Relaxed structures: CePd2Zn3

In CePd2Zn3, every Pd atom was replaced by Li, Ni or Pt. Each began in the structure of CePd2Zn3, and the atoms and the lattice relaxed within its symmetry.

CePd2Zn3 (P6/mmm), spin-polarized, relaxed in r2SCAN (GPAW):
{"group": "P6/mmm", "cell": {"a": 5.301, "c": 4.311}, "sites": [["Ce", "1a", 0, 0, 0], ["Pd", "2c", "1/3", "2/3", 0], ["Zn", "3g", 0, 0.5, 0.5]]}

CeLi2Zn3 (P6/mmm), spin-polarized, relaxed in r2SCAN (GPAW):
{"group": "P6/mmm", "cell": {"a": 5.275, "c": 4.333}, "sites": [["Ce", "1a", 0, 0, 0], ["Li", "2c", "1/3", "2/3", 0], ["Zn", "3g", 0, 0.5, 0.5]]}

CePt2Zn3 (P6/mmm), spin-polarized, relaxed in r2SCAN (GPAW):
{"group": "P6/mmm", "cell": {"a": 5.327, "c": 4.281}, "sites": [["Ce", "1a", 0, 0, 0], ["Pt", "2c", "1/3", "2/3", 0], ["Zn", "3g", 0, 0.5, 0.5]]}
